Relaxed structures: CsBeCl3

In CsBeCl3, one Cl atom in 18 (3-fold site) was replaced by Se, Br or I. All runs used one cell of 30 atoms, in which the atoms and the lattice relaxed.

CsBeCl3 (C2/m), relaxed in PBEsol (VASP):
{"group": "C2/m", "cell": {"a": 11.214, "b": 8.909, "c": 5.597, "beta": 91.0}, "sites": [["Be", "4g", 0, 0.346, 0], ["Cl", "4i", 0.1004, 0.5, 0.8112], ["Cl", "8j", 0.1019, 0.2225, 0.2147], ["Cs", "4i", 0.1756, 0, 0.7204]]}

CsBeCl3 (C2/m), relaxed in r2SCAN (VASP):
{"group": "C2/m", "cell": {"a": 11.308, "b": 9.02, "c": 5.625, "beta": 90.01}, "sites": [["Be", "4g", 0, 0.3459, 0], ["Cl", "4i", 0.1008, 0.5, 0.8099], ["Cl", "8j", 0.1003, 0.2242, 0.2127], ["Cs", "4i", 0.177, 0, 0.7133]]}

Se substituting for Cl (3-fold site) in CsBeCl3 (C2/m), 1 in 18, spin-polarized, relaxed in HSE06 (VASP):
30
Lattice="0 -9.0143 0 -5.6016 4.5072 -5.8164 11.9541 0 -5.6269" pbc="T T T"
Cl 5.185 0 -10.425
Cl 7.462 -2.471 -10.263
Cl 7.462 2.471 -10.263
Cs 4.207 -4.507 -9.859
Cs 2.412 0 -7.358
Cs 8.208 -4.507 -7.276
Cl 5.008 -6.54 -6.92
Cl 5.008 -2.474 -6.92
Cl -0.873 -2.069 -6.95
Cl -0.873 2.069 -6.95
Cl 1.422 -4.507 -6.759
Cl 7.277 0 -6.73
Be 0.267 -5.898 -5.709
Be 0.267 -3.117 -5.709
Be 6.112 -1.378 -5.697
Be 6.112 1.378 -5.697
Cl 4.95 0 -4.666
Cl 1.436 -1.999 -4.556
Cl 1.436 1.999 -4.556
Cl 7.215 -6.539 -4.476
Se -0.981 -4.507 -4.45
Cl 7.215 -2.476 -4.476
Cs -1.898 0 -4.201
Cs 4.008 -4.507 -4.119
Cs 2.067 0 -1.645
Cl -1.134 -6.996 -1.223
Cl -1.134 -2.018 -1.223
Cl 1.127 -4.507 -1.084
Be -0.018 -5.891 -0.024
Be -0.018 -3.123 -0.024

Se substituting for Cl (3-fold site) in CsBeCl3 (C2/m), 1 in 18, spin-polarized, relaxed in PBEsol (VASP):
30
Lattice="0 -8.8619 0 -5.4338 4.431 -5.7054 11.5006 0 -5.4259" pbc="T T T"
Cl 4.902 0 -10.113
Cl 7.174 -2.461 -9.947
Cl 7.174 2.461 -9.947
Cs 4.014 -4.431 -9.594
Cs 2.272 0 -7.167
Cs 7.862 -4.431 -7.05
Cl 4.765 -6.398 -6.753
Cl 4.765 -2.464 -6.753
Cl -0.898 -2.001 -6.822
Cl -0.898 2.001 -6.822
Cl 1.394 -4.431 -6.628
Cl 7.032 0 -6.557
Be 0.224 -5.799 -5.572
Be 0.224 -3.063 -5.572
Be 5.86 -1.366 -5.524
Be 5.86 1.366 -5.524
Cl 4.691 0 -4.492
Cl 1.379 -1.943 -4.403
Cl 1.379 1.943 -4.403
Cl 6.955 -6.397 -4.295
Se -1.018 -4.431 -4.312
Cl 6.955 -2.465 -4.295
Cs -1.832 0 -4.105
Cs 3.844 -4.431 -3.991
Cs 2 0 -1.582
Cl -1.124 -6.909 -1.231
Cl -1.124 -1.953 -1.231
Cl 1.131 -4.431 -1.095
Be -0.014 -5.804 -0.028
Be -0.014 -3.058 -0.028

Se substituting for Cl (3-fold site) in CsBeCl3 (C2/m), 1 in 18, spin-polarized, relaxed in r2SCAN (VASP):
30
Lattice="0 -8.975 0 -5.5302 4.4875 -5.7894 11.571 0 -5.3787" pbc="T T T"
Cl 4.861 0 -10.146
Cl 7.14 -2.477 -9.97
Cl 7.14 2.477 -9.97
Cs 3.963 -4.487 -9.595
Cs 2.262 0 -7.244
Cs 7.88 -4.487 -7.057
Cl -0.929 -2.037 -6.883
Cl -0.929 2.037 -6.883
Cl 4.776 -6.495 -6.748
Cl 1.371 -4.487 -6.682
Cl 4.776 -2.48 -6.748
Cl 7.049 0 -6.551
Be 0.196 -5.881 -5.629
Be 0.196 -3.094 -5.629
Be 5.872 -1.383 -5.514
Be 5.872 1.383 -5.514
Cl 4.698 0 -4.481
Se -1.058 -4.487 -4.375
Cl 1.347 -1.977 -4.45
Cl 1.347 1.977 -4.45
Cl 6.969 -6.498 -4.279
Cl 6.969 -2.477 -4.279
Cs -1.896 0 -4.118
Cs 3.833 -4.487 -3.95
Cs 2.024 0 -1.613
Cl -1.127 -6.98 -1.234
Cl -1.127 -1.995 -1.234
Cl 1.138 -4.487 -1.085
Be -0.019 -5.879 -0.022
Be -0.019 -3.096 -0.022

Br substituting for Cl (3-fold site) in CsBeCl3 (C2/m), 1 in 18, relaxed in HSE06 (VASP):
30
Lattice="0 -9.0622 0 -5.564 4.5311 -5.7886 11.9409 0 -5.6636" pbc="T T T"
Cl 5.198 0 -10.425
Cl 7.469 -2.476 -10.232
Cl 7.469 2.476 -10.232
Cs 4.259 -4.531 -9.883
Cs 2.432 0 -7.366
Cs 8.218 -4.531 -7.284
Cl -0.827 -2.029 -6.969
Cl -0.827 2.029 -6.969
Cl 5.001 -6.574 -6.921
Cl 5.001 -2.488 -6.921
Cl 1.401 -4.531 -6.765
Cl 7.262 0 -6.753
Be 0.291 -5.96 -5.748
Be 11.928 -5.914 -5.665
Be 0.291 -3.102 -5.748
Be 11.928 -3.148 -5.665
Be 6.109 -1.382 -5.711
Be 6.109 1.382 -5.711
Cl 4.952 0 -4.675
Cl 1.432 -2.009 -4.566
Cl 1.432 2.009 -4.566
Cl 7.224 -6.587 -4.495
Br -0.977 -4.531 -4.548
Cl 7.224 -2.475 -4.495
Cs -1.866 0 -4.169
Cs 3.986 -4.531 -4.131
Cs 2.119 0 -1.576
Cl -1.115 -7.018 -1.218
Cl -1.115 -2.044 -1.218
Cl 1.151 -4.531 -1.032

Br substituting for Cl (3-fold site) in CsBeCl3 (C2/m), 1 in 18, relaxed in PBEsol (VASP):
30
Lattice="0 -8.9245 0 -5.4091 4.4623 -5.6915 11.4689 0 -5.4324" pbc="T T T"
Cl 4.875 0 -10.1
Cl 7.141 -2.469 -9.9
Cl 7.141 2.469 -9.9
Cs 4.032 -4.462 -9.605
Cs 2.28 0 -7.174
Cs 7.849 -4.462 -7.04
Cl -0.87 -1.971 -6.832
Cl -0.87 1.971 -6.832
Cl 4.745 -6.444 -6.742
Cl 4.745 -2.481 -6.742
Cl 1.36 -4.462 -6.623
Cl 7.003 0 -6.566
Be 0.243 -5.879 -5.604
Be 0.243 -3.045 -5.604
Be 5.843 -1.372 -5.525
Be 5.843 1.372 -5.525
Be 11.456 -5.835 -5.437
Be 11.456 -3.09 -5.437
Cl 4.679 0 -4.491
Br -1.021 -4.462 -4.402
Cl 1.372 -1.946 -4.416
Cl 1.372 1.946 -4.416
Cl 6.947 -6.458 -4.3
Cl 6.947 -2.466 -4.3
Cs -1.823 0 -4.078
Cs 3.812 -4.462 -3.991
Cs 2.03 0 -1.524
Cl -1.106 -6.939 -1.23
Cl -1.106 -1.986 -1.23
Cl 1.158 -4.462 -1.033

Br substituting for Cl (3-fold site) in CsBeCl3 (C2/m), 1 in 18, relaxed in r2SCAN (VASP):
30
Lattice="0 -9.0346 0 -5.5043 4.5173 -5.7742 11.524 0 -5.3719" pbc="T T T"
Cl 4.828 0 -10.12
Cl 7.101 -2.483 -9.914
Cl 7.101 2.483 -9.914
Cs 3.967 -4.517 -9.591
Cs 2.259 0 -7.246
Cs 7.863 -4.517 -7.047
Cl -0.909 -2.01 -6.88
Cl -0.909 2.01 -6.88
Cl 4.744 -6.536 -6.73
Cl 1.331 -4.517 -6.665
Cl 4.744 -2.498 -6.73
Cl 7.007 0 -6.554
Be 0.207 -5.954 -5.649
Be 0.207 -3.08 -5.649
Be 5.843 -1.389 -5.509
Be 5.843 1.389 -5.509
Be 11.511 -5.909 -5.375
Be 11.511 -3.126 -5.375
Cl 1.331 -1.982 -4.451
Cl 4.673 0 -4.474
Cl 1.331 1.982 -4.451
Br -1.067 -4.517 -4.445
Cl 6.949 -6.555 -4.278
Cl 6.949 -2.479 -4.278
Cs -1.886 0 -4.081
Cs 3.79 -4.517 -3.94
Cs 2.053 0 -1.556
Cl -1.107 -7.01 -1.233
Cl -1.107 -2.024 -1.233
Cl 1.165 -4.517 -1.032

I substituting for Cl (3-fold site) in CsBeCl3 (C2/m), 1 in 18, relaxed in HSE06 (VASP):
30
Lattice="0 -9.0609 0 -5.5657 4.5304 -5.8033 12.1029 0 -5.8275" pbc="T T T"
Cl 5.312 0 -10.6
Cl 7.592 -2.467 -10.378
Cl 7.592 2.467 -10.378
Cs 4.403 -4.53 -10.046
Cs 2.564 0 -7.512
Cs 8.293 -4.53 -7.377
Cl -0.75 -2.004 -7.07
Cl -0.75 2.004 -7.07
Cl 5.123 -6.565 -7.035
Cl 5.123 -2.496 -7.035
Cl 7.376 0 -6.87
Cl 1.442 -4.53 -6.843
Be 0.388 -6.013 -5.85
Be 0.388 -3.048 -5.85
Be 12.061 -5.915 -5.807
Be 12.061 -3.146 -5.807
Be 6.223 -1.378 -5.824
Be 6.223 1.378 -5.824
Cl 5.058 0 -4.799
Cl 1.568 -1.963 -4.705
Cl 1.568 1.963 -4.705
Cl 7.337 -6.598 -4.598
Cl 7.337 -2.463 -4.598
I -1.016 -4.53 -4.418
Cs 4.086 -4.53 -4.247
Cs -1.848 0 -4.237
Cs 2.096 0 -1.598
Cl -1.128 -7.029 -1.203
Cl -1.128 -2.032 -1.203
Cl 1.134 -4.53 -0.997

I substituting for Cl (3-fold site) in CsBeCl3 (C2/m), 1 in 18, relaxed in PBEsol (VASP):
30
Lattice="0 -8.9167 0 -5.407 4.4584 -5.6971 11.6348 0 -5.601" pbc="T T T"
Cl 5 0 -10.271
Cl 7.276 -2.46 -10.048
Cl 7.276 2.46 -10.048
Cs 4.177 -4.458 -9.76
Cs 2.411 0 -7.316
Cs 7.919 -4.458 -7.132
Cl 4.862 -6.429 -6.857
Cl 4.862 -2.488 -6.857
Cl -0.787 -1.951 -6.925
Cl -0.787 1.951 -6.925
Cl 1.417 -4.458 -6.695
Cl 7.112 0 -6.688
Be 0.348 -5.924 -5.697
Be 0.348 -2.992 -5.697
Be 11.593 -5.831 -5.588
Be 11.593 -3.085 -5.588
Be 5.953 -1.366 -5.641
Be 5.953 1.366 -5.641
Cl 4.785 0 -4.615
Cl 1.513 -1.893 -4.546
Cl 1.513 1.893 -4.546
Cl 7.059 -6.464 -4.407
Cl 7.059 -2.452 -4.407
I -1.035 -4.458 -4.265
Cs 3.909 -4.458 -4.099
Cs -1.787 0 -4.138
Cs 2.019 0 -1.545
Cl -1.123 -6.944 -1.217
Cl -1.123 -1.973 -1.217
Cl 1.144 -4.458 -1.001

I substituting for Cl (3-fold site) in CsBeCl3 (C2/m), 1 in 18, relaxed in r2SCAN (VASP):
30
Lattice="0 -9.0271 0 -5.5061 4.5135 -5.7849 11.6896 0 -5.5369" pbc="T T T"
Cl 4.944 0 -10.29
Cl 7.228 -2.473 -10.054
Cl 7.228 2.473 -10.054
Cs 4.101 -4.514 -9.739
Cs 2.394 0 -7.399
Cs 7.925 -4.514 -7.125
Cl -0.818 -1.988 -6.989
Cl -0.818 1.988 -6.989
Cl 4.854 -6.522 -6.841
Cl 4.854 -2.505 -6.841
Cl 1.397 -4.514 -6.75
Cl 7.11 0 -6.669
Be 0.323 -6.004 -5.76
Be 0.323 -3.023 -5.76
Be 5.945 -1.383 -5.62
Be 5.945 1.383 -5.62
Be 11.647 -5.906 -5.516
Be 11.647 -3.121 -5.516
Cl 1.475 -1.925 -4.594
Cl 4.769 0 -4.593
Cl 1.475 1.925 -4.594
Cl 7.051 -6.563 -4.378
Cl 7.051 -2.465 -4.378
I -1.079 -4.514 -4.321
Cs -1.85 0 -4.142
Cs 3.877 -4.514 -4.045
Cs 2.045 0 -1.582
Cl -1.124 -7.019 -1.212
Cl -1.124 -2.008 -1.212
Cl 1.151 -4.514 -0.994
